Relaxed structures from a DFT study of Cr on Hf's site in HfO2 (Pca21)

They can include metastable forms and reference structures, such as a clean host or a free molecule. Learned potentials proposed many of the starting structures, and made any amorphous part.

A periodic cell (CrHf63O128, charge -3, atomic moments summing to 4.2 μB), relaxed in r2SCAN:
192
Lattice="0 10.0601 10.1175 0 10.0601 -10.1175 -10.4923 10.0601 0" pbc="T T T"
O -1.28 10.266 -8.874
O -3.854 14.905 -8.851
O -6.463 15.286 -8.856
O -9.071 19.917 -8.827
O -1.93 12.949 -8.274
O -7.16 17.944 -8.285
Hf -0.173 8.956 -7.646
Hf -2.778 11.22 -7.626
Hf -5.417 13.919 -7.593
Hf -8.053 16.278 -7.581
O -1.391 10.271 -6.332
O -4.044 14.903 -6.321
O -6.667 15.275 -6.325
O -9.273 19.905 -6.304
O -0.702 7.898 -5.781
O -3.313 12.227 -5.767
O -5.944 12.917 -5.784
O -8.565 17.254 -5.759
O -3.336 17.27 -5.784
O -5.953 17.949 -5.769
O -0.698 12.965 -5.682
O -8.504 22.244 -5.631
Hf -2.429 8.895 -5.073
Hf -5.061 11.238 -5.06
Hf -10.326 16.273 -5.052
Hf -5.072 16.269 -5.054
Hf -7.704 18.951 -5.055
Hf -10.301 21.309 -5.073
Hf -7.699 13.912 -5.046
Hf -2.459 13.915 -5.039
O -1.21 5.213 -3.794
O -3.823 9.872 -3.802
O -6.444 10.238 -3.804
O -1.203 10.259 -3.805
O -9.059 14.921 -3.802
O -3.832 14.915 -3.788
O -6.447 15.281 -3.794
O -1.205 15.281 -3.783
O -9.084 19.93 -3.786
O -3.834 19.929 -3.797
O -6.461 20.315 -3.792
O -9.075 24.971 -3.776
O -1.919 7.896 -3.252
O -4.537 12.239 -3.254
O -7.148 12.907 -3.264
O -1.907 17.919 -3.294
O -1.937 12.934 -3.213
O -9.797 17.271 -3.244
O -4.548 17.271 -3.246
O -7.176 17.95 -3.243
O -9.808 22.283 -3.211
O -7.171 23.001 -3.211
Hf -0.196 3.816 -2.486
Hf -2.796 6.208 -2.531
Hf -5.421 8.897 -2.525
Hf -0.173 8.896 -2.531
Hf -8.085 11.227 -2.488
Hf -2.797 11.234 -2.531
Hf -5.43 13.913 -2.521
Hf -0.179 13.921 -2.52
Hf -8.052 16.259 -2.526
Hf -2.792 16.281 -2.52
Hf -5.432 18.95 -2.522
Hf -8.051 21.302 -2.531
O -1.546 20.164 -1.379
O -1.419 5.277 -1.264
O -4.02 9.868 -1.272
O -6.61 10.29 -1.266
O -1.411 10.258 -1.275
O -9.297 14.927 -1.272
O -4.043 14.901 -1.264
O -6.669 15.283 -1.268
O -1.422 15.277 -1.262
O -9.294 19.939 -1.269
O -4.104 19.948 -1.266
O -6.693 20.306 -1.266
O -9.292 24.955 -1.258
O -0.768 2.903 -0.767
O -8.561 12.276 -0.774
O -3.334 7.216 -0.724
O -5.958 7.893 -0.73
O -0.703 7.907 -0.712
O -3.323 12.228 -0.719
O -5.931 12.936 -0.707
O -0.706 12.925 -0.708
O -8.586 17.272 -0.719
O -3.339 17.268 -0.723
O -5.964 17.945 -0.713
O -0.699 17.927 -0.709
O -8.574 22.295 -0.709
O -3.349 22.29 -0.719
O -5.957 22.987 -0.713
O -8.545 27.272 -0.663
Hf -2.418 3.842 -0.003
Hf -5.077 6.212 0.002
Hf -7.722 8.927 -0.009
Hf -2.452 8.892 -0.002
Hf -5.077 11.234 -0.003
Hf -7.712 13.899 -0.003
Hf -2.457 13.918 0.001
Hf -10.335 16.259 -0.001
Hf -5.075 16.262 0.004
Hf -7.707 18.944 0.002
Hf -2.45 18.974 0.004
Hf -10.324 21.3 -0.004
Hf -5.084 21.3 0.007
Hf -7.699 23.988 0.004
Hf -10.315 26.333 0.021
Cr -10.274 11.388 0.117
O -1.229 5.245 1.263
O -3.833 9.878 1.259
O -6.454 10.248 1.259
O -1.213 10.255 1.252
O -9.098 14.889 1.268
O -3.835 14.902 1.264
O -6.462 15.291 1.272
O -1.213 15.274 1.266
O -9.09 19.932 1.25
O -3.879 19.909 1.257
O -6.478 20.309 1.262
O -9.081 24.954 1.274
O -4.539 7.213 1.804
O -1.925 7.892 1.808
O -4.542 12.24 1.813
O -7.164 12.915 1.805
O -1.923 12.916 1.806
O -9.789 17.263 1.811
O -4.545 17.261 1.815
O -7.172 17.947 1.815
O -1.909 17.939 1.812
O -9.793 22.292 1.804
O -4.545 22.289 1.812
O -7.163 22.979 1.801
O -9.797 27.326 1.827
O -9.773 12.238 2.18
Hf -2.802 6.197 2.525
Hf -5.433 8.889 2.529
Hf -0.179 8.887 2.521
Hf -8.064 11.227 2.543
Hf -2.804 11.236 2.531
Hf -5.431 13.919 2.531
Hf -0.174 13.92 2.532
Hf -8.051 16.256 2.535
Hf -2.794 16.275 2.532
Hf -5.422 18.952 2.527
Hf -8.044 21.296 2.52
Hf -0.193 3.863 2.577
O -1.429 5.235 3.812
O -4.04 9.872 3.788
O -6.653 10.243 3.799
O -1.416 10.244 3.771
O -9.28 14.913 3.82
O -4.045 14.909 3.79
O -6.665 15.283 3.796
O -1.419 15.285 3.792
O -9.281 19.936 3.764
O -4.025 19.932 3.782
O -6.658 20.314 3.785
O -9.299 24.967 3.796
O -0.698 7.89 4.322
O -3.331 12.233 4.334
O -5.943 12.929 4.346
O -0.712 12.917 4.317
O -8.573 17.273 4.344
O -3.324 17.266 4.344
O -5.947 17.951 4.337
O -8.571 22.306 4.306
Hf -10.315 21.294 5.045
Hf -2.439 8.886 5.065
Hf -5.074 11.234 5.058
Hf -7.69 13.922 5.088
Hf -2.446 13.917 5.06
Hf -10.321 16.283 5.089
Hf -5.073 16.269 5.062
Hf -7.693 18.96 5.066
O -1.2 10.257 6.286
O -3.831 14.906 6.318
O -6.448 15.283 6.328
O -9.085 19.961 6.272
O -1.931 12.906 6.835
O -9.779 22.316 6.816
O -4.56 12.237 6.857
O -9.786 17.274 6.888
O -4.542 17.272 6.864
O -7.163 17.947 6.863
Hf -0.168 8.934 7.637
Hf -2.799 11.227 7.598
Hf -5.411 13.918 7.598
Hf -8.049 16.284 7.616
O -4.039 14.915 8.847
O -9.127 19.768 8.758
O -6.658 15.278 8.851

A periodic cell (CrHf63O128, charge -1, atomic moments summing to 2.7 μB), relaxed in r2SCAN:
192
Lattice="0 10.0601 10.1175 0 10.0601 -10.1175 -10.4923 10.0601 0" pbc="T T T"
O -1.175 10.288 -8.918
O -3.828 14.897 -8.855
O -9.072 19.986 -8.855
O -6.452 15.278 -8.849
O -1.927 12.942 -8.258
O -7.179 17.961 -8.295
Hf -0.177 8.928 -7.629
Hf -2.777 11.229 -7.606
Hf -5.418 13.914 -7.58
Hf -8.048 16.273 -7.573
O -1.406 10.251 -6.344
O -4.045 14.9 -6.321
O -6.67 15.27 -6.318
O -9.281 19.93 -6.327
O -0.703 7.889 -5.778
O -3.322 12.224 -5.772
O -5.948 12.912 -5.766
O -0.7 12.924 -5.751
O -8.577 17.256 -5.764
O -3.341 17.264 -5.787
O -5.959 17.941 -5.778
O -8.568 22.292 -5.753
Hf -2.439 8.883 -5.064
Hf -5.069 11.226 -5.052
Hf -5.076 16.262 -5.05
Hf -7.703 18.941 -5.053
Hf -10.316 21.293 -5.058
Hf -7.703 13.909 -5.037
Hf -2.453 13.907 -5.047
Hf -10.331 16.263 -5.036
O -1.201 5.196 -3.769
O -3.824 9.866 -3.794
O -6.446 10.238 -3.789
O -1.208 10.242 -3.805
O -9.069 14.903 -3.785
O -3.828 14.902 -3.792
O -6.449 15.269 -3.789
O -1.201 15.26 -3.786
O -9.082 19.929 -3.795
O -3.835 19.921 -3.793
O -6.461 20.304 -3.79
O -9.076 24.963 -3.781
O -1.918 7.874 -3.253
O -1.91 17.908 -3.296
O -4.542 12.229 -3.244
O -7.173 12.91 -3.223
O -1.923 12.909 -3.238
O -9.791 17.262 -3.238
O -4.55 17.26 -3.245
O -7.176 17.938 -3.25
O -9.797 22.285 -3.24
O -7.176 22.977 -3.24
Hf -0.178 3.792 -2.46
Hf -2.789 6.184 -2.513
Hf -5.421 8.877 -2.52
Hf -0.179 8.881 -2.526
Hf -8.085 11.222 -2.48
Hf -2.801 11.228 -2.526
Hf -5.428 13.907 -2.517
Hf -0.177 13.91 -2.518
Hf -8.048 16.254 -2.522
Hf -2.794 16.267 -2.524
Hf -5.434 18.941 -2.521
Hf -8.051 21.292 -2.523
O -1.564 20.151 -1.379
O -4.045 9.871 -1.263
O -6.659 10.245 -1.259
O -1.426 10.238 -1.271
O -9.284 14.899 -1.251
O -4.047 14.895 -1.258
O -6.667 15.273 -1.26
O -1.426 15.264 -1.26
O -9.305 19.931 -1.264
O -4.12 19.945 -1.257
O -6.7 20.299 -1.258
O -9.293 24.96 -1.255
O -1.419 5.184 -1.242
O -0.682 2.789 -0.672
O -3.331 7.201 -0.72
O -5.958 7.885 -0.714
O -0.715 7.873 -0.723
O -8.577 12.225 -0.665
O -3.332 12.23 -0.716
O -5.956 12.913 -0.708
O -0.713 12.911 -0.713
O -8.586 17.261 -0.717
O -3.341 17.268 -0.731
O -5.969 17.935 -0.715
O -0.713 17.912 -0.711
O -8.583 22.296 -0.716
O -3.343 22.28 -0.711
O -5.965 22.976 -0.72
O -8.57 27.32 -0.711
Hf -2.41 3.797 0.023
Hf -5.073 6.196 0.001
Hf -7.723 8.905 -0.002
Hf -2.456 8.881 0.005
Hf -5.077 11.232 0.009
Hf -7.701 13.915 0.019
Hf -2.456 13.913 0.009
Hf -10.322 16.256 0.012
Hf -5.073 16.263 0.003
Hf -7.708 18.937 0.009
Hf -2.448 18.962 -0.002
Hf -10.324 21.294 0.005
Hf -5.092 21.296 0.01
Hf -7.702 23.981 0.009
Hf -10.319 26.327 0.014
Cr -10.138 11.323 0.202
O -1.2 5.224 1.281
O -3.831 9.873 1.264
O -1.21 10.244 1.255
O -6.45 10.251 1.27
O -9.072 14.909 1.279
O -3.823 14.91 1.27
O -6.447 15.282 1.272
O -1.206 15.281 1.276
O -9.079 19.936 1.264
O -3.831 19.935 1.265
O -6.456 20.3 1.27
O -9.074 24.965 1.279
O -4.545 7.202 1.808
O -1.921 7.882 1.805
O -4.54 12.239 1.813
O -7.159 12.927 1.828
O -1.919 12.915 1.814
O -9.783 17.27 1.809
O -4.534 17.267 1.812
O -7.163 17.946 1.819
O -1.912 17.964 1.83
O -9.788 22.294 1.812
O -4.539 22.292 1.818
O -7.159 22.97 1.807
O -9.78 27.346 1.805
O -9.781 12.255 1.881
Hf -2.799 6.195 2.53
Hf -5.424 8.881 2.533
Hf -0.177 8.886 2.53
Hf -8.029 11.244 2.55
Hf -2.8 11.233 2.537
Hf -5.414 13.923 2.541
Hf -0.173 13.915 2.542
Hf -8.044 16.27 2.548
Hf -2.789 16.274 2.543
Hf -5.414 18.946 2.538
Hf -8.042 21.294 2.536
Hf -0.177 3.874 2.557
O -1.428 5.22 3.808
O -4.046 9.875 3.792
O -6.661 10.245 3.801
O -1.418 10.241 3.777
O -9.29 14.914 3.813
O -4.04 14.906 3.799
O -6.663 15.278 3.801
O -1.421 15.274 3.808
O -9.284 19.93 3.79
O -4.03 19.928 3.791
O -6.658 20.308 3.795
O -9.298 24.966 3.804
O -0.706 7.881 4.321
O -3.332 12.232 4.344
O -5.955 12.915 4.343
O -0.71 12.908 4.338
O -3.329 17.264 4.345
O -5.948 17.945 4.344
O -8.573 22.297 4.33
O -8.573 17.269 4.354
Hf -2.444 8.879 5.063
Hf -5.077 11.232 5.07
Hf -7.697 13.921 5.077
Hf -2.444 13.909 5.081
Hf -10.326 16.281 5.09
Hf -5.071 16.264 5.071
Hf -7.692 18.955 5.074
Hf -10.318 21.285 5.061
O -1.202 10.244 6.291
O -3.827 14.902 6.325
O -6.45 15.274 6.327
O -9.073 19.936 6.322
O -4.561 12.234 6.864
O -1.925 12.904 6.882
O -9.79 17.266 6.885
O -4.537 17.256 6.877
O -7.161 17.94 6.871
O -9.782 22.292 6.852
Hf -0.185 8.922 7.637
Hf -2.804 11.214 7.602
Hf -5.419 13.913 7.596
Hf -8.052 16.271 7.604
O -4.046 14.899 8.848
O -6.667 15.274 8.857
O -9.295 19.933 8.861

A periodic cell (CrHf63O128, charge +1, atomic moments summing to 0.9 μB), relaxed in r2SCAN:
192
Lattice="0 10.0601 10.1175 0 10.0601 -10.1175 -10.4923 10.0601 0" pbc="T T T"
O -1.085 10.286 -8.989
O -3.842 14.909 -8.839
O -6.455 15.269 -8.841
O -1.911 12.936 -8.284
O -7.153 17.945 -8.302
Hf -0.155 8.935 -7.648
Hf -2.776 11.24 -7.599
Hf -5.43 13.908 -7.561
Hf -8.043 16.257 -7.577
O -1.4 10.251 -6.375
O -4.045 14.9 -6.316
O -6.669 15.267 -6.313
O -9.268 19.933 -6.332
O -0.701 7.903 -5.798
O -3.331 12.223 -5.787
O -5.957 12.908 -5.761
O -0.706 12.902 -5.786
O -8.571 17.259 -5.774
O -3.338 17.264 -5.784
O -5.953 17.939 -5.773
O -8.585 22.306 -5.798
Hf -2.442 8.886 -5.075
Hf -10.326 16.298 -5.08
Hf -7.696 18.94 -5.05
Hf -10.315 21.282 -5.059
Hf -5.069 11.218 -5.05
Hf -7.696 13.903 -5.046
Hf -2.456 13.9 -5.048
Hf -5.077 16.259 -5.042
O -1.203 5.236 -3.8
O -3.835 9.857 -3.797
O -1.213 10.232 -3.817
O -6.461 10.253 -3.776
O -9.093 14.893 -3.793
O -3.832 14.893 -3.789
O -1.206 15.248 -3.793
O -6.461 15.26 -3.786
O -9.083 19.919 -3.795
O -3.834 19.914 -3.795
O -6.458 20.297 -3.785
O -9.075 24.955 -3.785
O -1.923 7.863 -3.265
O -1.922 12.894 -3.251
O -1.9 17.901 -3.305
O -9.793 22.28 -3.255
O -4.546 12.225 -3.246
O -7.188 12.91 -3.212
O -9.788 17.244 -3.244
O -4.548 17.253 -3.243
O -7.176 17.926 -3.249
O -7.173 22.966 -3.247
Hf -0.141 3.899 -2.628
Hf -2.793 6.187 -2.499
Hf -5.427 8.874 -2.521
Hf -0.186 8.868 -2.535
Hf -8.058 11.222 -2.498
Hf -2.804 11.22 -2.524
Hf -5.422 13.903 -2.517
Hf -0.176 13.9 -2.519
Hf -8.036 16.26 -2.523
Hf -2.794 16.257 -2.527
Hf -5.429 18.939 -2.515
Hf -8.052 21.283 -2.52
O -1.628 20.099 -1.42
O -1.41 4.996 -1.251
O -4.06 9.863 -1.259
O -6.714 10.212 -1.251
O -1.43 10.21 -1.275
O -4.048 14.886 -1.255
O -6.661 15.274 -1.257
O -1.428 15.254 -1.263
O -9.312 19.907 -1.254
O -4.14 19.966 -1.257
O -6.714 20.288 -1.251
O -9.292 24.965 -1.257
O -9.3 14.798 -1.237
O -0.733 7.805 -0.755
O -3.316 7.168 -0.704
O -5.948 7.883 -0.707
O -3.335 12.225 -0.717
O -5.98 12.89 -0.718
O -0.715 12.897 -0.718
O -8.581 17.217 -0.716
O -3.343 17.27 -0.743
O -5.974 17.929 -0.716
O -0.719 17.9 -0.72
O -8.584 22.289 -0.719
O -3.288 22.294 -0.719
O -5.954 22.97 -0.724
O -8.59 27.368 -0.749
O -8.551 12.169 -0.556
O -0.602 2.411 -0.535
Hf -5.096 6.204 0.008
Hf -7.695 8.87 0.044
Hf -2.452 8.869 0.006
Hf -5.067 11.228 0.018
Hf -2.453 13.908 0.012
Hf -10.31 16.235 0.022
Hf -5.059 16.268 0.003
Hf -7.707 18.922 0.014
Hf -2.456 18.95 0
Hf -10.32 21.287 0.009
Hf -5.097 21.291 0.016
Hf -7.703 23.969 0.008
Hf -10.323 26.318 0.007
Hf -2.542 3.849 0.083
Cr -10.073 11.362 0.128
Hf -7.656 13.952 0.05
O -1.207 5.205 1.267
O -9.03 9.925 1.272
O -3.815 9.867 1.266
O -6.422 10.243 1.285
O -1.2 10.229 1.251
O -9.071 14.892 1.291
O -3.818 14.911 1.276
O -6.443 15.272 1.27
O -1.199 15.281 1.271
O -9.068 19.928 1.28
O -3.802 19.955 1.266
O -6.442 20.291 1.272
O -9.071 24.959 1.273
O -4.537 7.2 1.812
O -1.908 7.879 1.805
O -9.769 12.214 1.776
O -4.529 12.237 1.808
O -7.146 12.925 1.835
O -1.908 12.912 1.82
O -9.781 17.26 1.793
O -4.522 17.276 1.801
O -7.158 17.937 1.825
O -1.897 17.976 1.826
O -9.784 22.285 1.821
O -4.519 22.32 1.796
O -7.157 22.96 1.813
O -9.758 27.35 1.788
Hf -5.397 8.877 2.548
Hf -0.165 8.885 2.536
Hf -2.787 11.229 2.534
Hf -0.169 13.912 2.541
Hf -2.78 16.281 2.538
Hf -5.41 18.94 2.544
Hf -8.04 21.287 2.547
Hf -0.177 3.874 2.565
Hf -2.796 6.219 2.555
Hf -7.987 11.231 2.561
Hf -5.399 13.917 2.554
Hf -8.042 16.271 2.562
O -1.419 5.201 3.793
O -4.029 9.876 3.794
O -6.647 10.241 3.809
O -1.402 10.248 3.776
O -9.294 14.914 3.813
O -4.032 14.905 3.81
O -6.657 15.275 3.801
O -1.418 15.273 3.798
O -9.281 19.924 3.825
O -4.027 19.93 3.789
O -6.655 20.301 3.804
O -9.287 24.968 3.798
O -0.711 7.872 4.311
O -3.323 12.231 4.345
O -5.952 12.907 4.344
O -8.575 17.268 4.35
O -3.331 17.265 4.34
O -8.571 22.287 4.349
O -0.696 12.921 4.366
O -5.948 17.945 4.352
Hf -2.438 8.885 5.058
Hf -5.072 11.228 5.073
Hf -7.696 13.918 5.072
Hf -2.454 13.91 5.07
Hf -10.328 16.278 5.096
Hf -5.067 16.264 5.08
Hf -7.694 18.945 5.083
Hf -10.32 21.289 5.075
O -1.2 10.241 6.285
O -3.815 14.899 6.342
O -6.449 15.268 6.327
O -9.07 19.917 6.392
O -4.55 12.24 6.858
O -1.879 12.909 6.897
O -4.529 17.245 6.896
O -9.792 17.263 6.878
O -7.148 17.93 6.864
O -9.774 22.302 6.892
Hf -0.223 8.899 7.64
Hf -2.812 11.217 7.579
Hf -5.429 13.91 7.595
Hf -8.056 16.265 7.591
O -4.065 14.896 8.875
O -6.68 15.277 8.862
O -9.442 20.097 8.957

A periodic cell (CrHf63O128, charge -4, atomic moments summing to 3.5 μB), relaxed in r2SCAN:
192
Lattice="0 10.0601 10.1175 0 10.0601 -10.1175 -10.4923 10.0601 0" pbc="T T T"
O -1.295 10.289 -8.917
O -6.438 15.284 -8.86
O -9.137 20.012 -8.886
O -3.808 14.901 -8.849
O -1.89 12.889 -8.266
O -7.168 17.955 -8.298
Hf -0.171 9.012 -7.645
Hf -2.787 11.191 -7.621
Hf -5.404 13.925 -7.598
Hf -8.049 16.296 -7.576
O -1.446 10.203 -6.331
O -4.042 14.906 -6.323
O -6.653 15.275 -6.332
O -9.191 19.78 -6.295
O -0.702 7.883 -5.772
O -3.307 12.231 -5.767
O -5.937 12.916 -5.806
O -3.323 17.259 -5.788
O -5.94 17.95 -5.791
O -8.536 17.217 -5.746
O -0.718 12.995 -5.56
O -8.501 22.296 -5.64
Hf -10.296 21.282 -5.163
Hf -5.06 11.249 -5.064
Hf -7.691 13.92 -5.056
Hf -5.075 16.27 -5.055
Hf -7.673 18.958 -5.079
Hf -2.435 8.875 -5.047
Hf -2.479 13.936 -5.016
Hf -10.308 16.282 -5.049
O -1.198 5.208 -3.79
O -3.834 9.877 -3.807
O -6.439 10.224 -3.834
O -1.22 10.252 -3.815
O -9.05 14.905 -3.795
O -3.842 14.928 -3.78
O -6.446 15.274 -3.791
O -1.208 15.295 -3.778
O -9.075 19.937 -3.803
O -3.831 19.935 -3.808
O -6.459 20.317 -3.81
O -9.072 24.978 -3.798
O -7.14 12.888 -3.302
O -9.794 17.274 -3.26
O -4.543 17.281 -3.26
O -1.918 17.922 -3.294
O -1.915 7.885 -3.238
O -4.545 12.239 -3.248
O -1.959 12.958 -3.175
O -7.165 17.938 -3.241
O -9.795 22.302 -3.213
O -7.165 23.013 -3.206
Hf -8.069 21.319 -2.553
Hf -0.17 3.81 -2.496
Hf -2.785 6.191 -2.521
Hf -5.414 8.895 -2.537
Hf -0.162 8.902 -2.548
Hf -8.073 11.209 -2.544
Hf -2.789 11.236 -2.542
Hf -5.471 13.908 -2.484
Hf -0.176 13.916 -2.534
Hf -8.047 16.246 -2.493
Hf -2.797 16.278 -2.518
Hf -5.439 18.947 -2.534
O -1.544 20.155 -1.396
O -1.44 5.23 -1.253
O -4.015 9.864 -1.28
O -6.605 10.275 -1.308
O -1.408 10.267 -1.278
O -9.351 14.934 -1.273
O -4.055 14.893 -1.256
O -1.429 15.282 -1.257
O -4.106 19.95 -1.273
O -9.296 19.962 -1.285
O -6.69 20.317 -1.284
O -9.293 24.96 -1.265
O -6.695 15.263 -1.236
O -8.578 12.237 -0.889
O -0.77 2.826 -0.8
O -5.958 7.883 -0.75
O -8.596 17.326 -0.769
O -3.329 7.215 -0.73
O -0.698 7.908 -0.723
O -3.315 12.234 -0.728
O -5.964 12.909 -0.69
O -0.692 12.934 -0.707
O -3.342 17.263 -0.733
O -5.957 17.945 -0.72
O -0.699 17.926 -0.724
O -8.564 22.305 -0.709
O -3.345 22.291 -0.717
O -5.951 22.993 -0.713
O -8.536 27.277 -0.671
Hf -2.379 3.829 0.016
Hf -5.066 6.221 0.005
Hf -7.712 8.947 -0.019
Hf -2.433 8.887 -0.017
Hf -5.069 11.225 -0.008
Hf -2.446 13.918 -0.006
Hf -5.098 16.24 0.003
Hf -10.308 16.265 0.044
Hf -7.704 18.961 -0.027
Hf -2.454 18.961 -0.017
Hf -10.313 21.309 -0.013
Hf -5.084 21.307 -0.012
Hf -7.694 23.998 -0.005
Hf -10.301 26.348 0.02
Cr -10.283 11.345 0.052
Hf -7.798 13.754 0.18
O -6.409 10.191 1.187
O -1.198 10.256 1.244
O -8.891 15.191 1.164
O -3.873 19.912 1.247
O -9.068 19.959 1.231
O -6.458 20.332 1.249
O -1.152 5.17 1.284
O -3.8 9.873 1.252
O -3.779 14.92 1.265
O -6.361 15.257 1.313
O -1.184 15.284 1.267
O -9.061 24.971 1.273
O -9.35 12.779 1.465
O -4.53 7.21 1.799
O -1.909 7.873 1.787
O -4.483 12.236 1.789
O -1.895 12.918 1.796
O -9.769 17.334 1.831
O -4.528 17.27 1.813
O -7.145 17.972 1.779
O -1.897 17.96 1.797
O -9.777 22.305 1.798
O -4.526 22.295 1.805
O -7.15 22.988 1.794
O -9.78 27.362 1.818
O -7.016 12.872 1.901
Hf -2.761 6.181 2.526
Hf -5.43 8.914 2.509
Hf -0.173 8.901 2.519
Hf -2.785 11.237 2.517
Hf -0.161 13.929 2.526
Hf -7.987 16.307 2.547
Hf -2.766 16.291 2.525
Hf -5.41 18.96 2.508
Hf -8.031 21.305 2.507
Hf -8.288 11.334 2.596
Hf -5.363 13.905 2.551
Hf -0.159 3.625 2.691
O -9.272 19.941 3.744
O -1.419 5.221 3.822
O -4.023 9.874 3.776
O -1.413 10.246 3.771
O -6.635 10.284 3.761
O -9.252 14.897 3.771
O -4 14.921 3.804
O -6.622 15.304 3.814
O -1.404 15.285 3.788
O -4.043 19.935 3.782
O -6.656 20.314 3.769
O -9.288 24.958 3.794
O -0.699 7.888 4.321
O -3.324 12.241 4.317
O -0.71 12.916 4.304
O -3.326 17.271 4.333
O -5.949 17.943 4.312
O -8.563 22.307 4.296
O -5.896 12.969 4.406
O -8.578 17.273 4.363
Hf -5.082 11.229 5.036
Hf -7.688 18.958 5.047
Hf -10.316 21.292 5.024
Hf -2.444 8.882 5.057
Hf -2.436 13.921 5.053
Hf -7.66 13.954 5.087
Hf -10.321 16.255 5.051
Hf -5.058 16.269 5.057
O -9.09 19.944 6.24
O -1.197 10.252 6.272
O -3.823 14.904 6.322
O -6.437 15.299 6.335
O -1.935 12.904 6.824
O -7.159 17.948 6.848
O -9.785 22.305 6.777
O -4.562 12.231 6.87
O -9.792 17.262 6.879
O -4.53 17.271 6.857
Hf -0.166 8.918 7.609
Hf -2.797 11.232 7.59
Hf -5.407 13.92 7.596
Hf -8.053 16.289 7.608
O -9.123 19.75 8.727
O -6.661 15.28 8.849
O -4.044 14.914 8.852

A periodic cell (CrHf31O64, charge -4, atomic moments summing to 3.5 μB), relaxed in r2SCAN:
96
Lattice="10.4923 0 0 5.2462 -10.0601 0 5.2462 0 -10.1175" pbc="T T T"
Hf 13.272 -6.168 -10.101
Hf 18.552 -6.188 -10.115
Hf 15.914 -3.838 -10.094
Hf 13.278 -1.169 -10.101
Hf 8.036 -1.144 -10.094
O 14.519 -9.863 -8.88
O 19.691 -9.897 -8.882
O 11.844 -0.205 -8.895
O 11.868 -5.214 -8.829
O 17.128 -5.22 -8.819
O 9.249 -4.799 -8.839
O 14.518 -4.815 -8.826
O 6.699 -0.244 -8.762
O 16.422 -7.887 -8.335
O 8.555 -7.166 -8.298
O 13.798 -7.187 -8.309
O 5.934 -2.848 -8.285
O 11.192 -2.85 -8.299
O 8.585 -2.191 -8.257
O 13.816 -2.19 -8.287
O 11.17 -7.877 -7.887
Hf 18.214 -8.905 -7.694
Hf 5.083 -1.087 -7.654
Hf 12.876 -8.87 -7.591
Hf 15.554 -6.199 -7.597
Hf 7.673 -3.86 -7.553
Hf 12.923 -3.847 -7.564
Hf 10.298 -1.162 -7.612
Hf 10.259 -6.192 -7.512
O 14.329 -9.872 -6.373
O 9.091 -9.832 -6.365
O 11.728 -0.197 -6.378
O 6.381 -5.196 -6.291
O 11.67 -5.198 -6.281
O 9.004 -4.848 -6.271
O 14.289 -4.825 -6.31
O 6.45 -0.188 -6.288
O 17.68 -7.885 -5.935
O 15 -7.198 -5.843
O 7.156 -2.822 -5.767
O 12.406 -2.84 -5.756
O 9.796 -2.155 -5.779
O 4.53 -2.144 -5.784
O 12.471 -7.921 -5.606
O 9.756 -7.145 -5.644
Hf 15.941 -8.859 -5.151
Hf 10.663 -8.856 -5.067
Hf 8.047 -1.133 -5.066
Hf 13.306 -1.133 -5.071
Hf 13.303 -6.185 -5.022
Hf 5.411 -3.807 -5.024
Hf 10.644 -3.824 -5.003
Hf 7.937 -6.294 -4.928
O 9.305 -9.896 -3.861
O 14.522 -9.779 -3.867
O 11.867 -0.124 -3.854
O 11.922 -5.197 -3.768
O 6.726 -5.038 -3.788
O 9.308 -4.825 -3.754
O 14.553 -4.844 -3.785
O 6.663 -0.173 -3.791
O 6.135 -7.554 -3.664
O 3.313 -2.157 -3.257
O 8.595 -2.139 -3.298
O 11.176 -7.883 -3.207
O 8.573 -7.182 -3.159
O 13.846 -7.184 -3.214
O 5.942 -2.78 -3.228
O 11.202 -2.811 -3.228
Hf 12.93 -8.881 -2.544
Hf 5.077 -6.253 -2.452
Hf 10.303 -6.199 -2.506
Hf 7.729 -3.779 -2.511
Hf 12.926 -3.817 -2.495
Hf 5.041 -1.106 -2.529
Hf 10.339 -1.024 -2.494
Hf 7.468 -8.842 -2.398
O 14.157 -10.023 -1.368
O 9.086 -9.807 -1.282
O 6.461 -5.173 -1.267
O 11.706 -5.219 -1.257
O 3.849 -4.757 -1.268
O 9.08 -4.803 -1.25
O 1.39 -0.461 -1.26
O 6.401 -0.16 -1.28
O 12.421 -7.894 -0.709
O 7.206 -7.795 -0.689
O 4.498 -7.062 -0.695
O 9.825 -7.132 -0.671
O 7.141 -2.847 -0.701
O 9.787 -2.188 -0.701
O 4.541 -2.141 -0.707
O 1.956 -2.935 -0.635
Cr 5.341 -8.89 -0.458
Hf 10.626 -8.87 -0.032
Hf 5.391 -3.848 0.001
